Computed properties of AuSi2Sb2 (C2/c)

This crystal was built from AuSn2Sb2 (C2/c; itself made from AuSn4 by substitution) by replacing Sn by Si.

How was it computed?
Structure relaxed by PBEsol in a DFT program. Relaxed separately: the machine-learned potential PET-OMat-S.

Computing times, on virtual CPUs of a shared Intel Xeon (Granite Rapids) server
Method | k-points | One run
PBEsol | 6×5×6 | 2.3 min on 1 CPU
r2SCAN | 6×5×6 | 2.8 min on 1 CPU
PET-OMat-S | n/a | under 1 s on 1 CPU
One run is the wall time to compute the 10-atom cell from scratch, at fixed geometry with those k-points, plus any analysis of its bands, orbitals and charges, which differs between methods.

The cell's proportions changed by 37% as it relaxed. The density of states is a broadened average over interpolated bands, and can be 20% or more from the value at the Fermi level itself.

Where are the atoms?
data_AuSi2Sb2
_symmetry_space_group_name_H-M 'C2/c'
_symmetry_Int_Tables_number 15
_cell_length_a 11.211
_cell_length_b 5.883
_cell_length_c 7.445
_cell_angle_alpha 90
_cell_angle_beta 114.12
_cell_angle_gamma 90
loop_
_atom_site_label
_atom_site_fract_x
_atom_site_fract_y
_atom_site_fract_z
Si1 0.1063 0.1073 0.1124
Sb1 0.1728 0.4432 0.3692
Au1 0 0.1779 0.75

What does the calculation predict?
Method | Formation energy (eV/atom) | Volume per atom (Å³) | Bulk modulus (GPa) | Density of states at E_F (states/eV per atom)
PBEsol | 0.120 | 22.41 | n/a | 0.29
PET-OMat-S | 0.141 | 24.46 | 43 | n/a

It has no band gap in PBEsol.

What is known of its stability?
At 0 K, PET-OMat-S finds no imaginary vibration in a supercell of 80 atoms. In PBEsol it is unstable against its elements.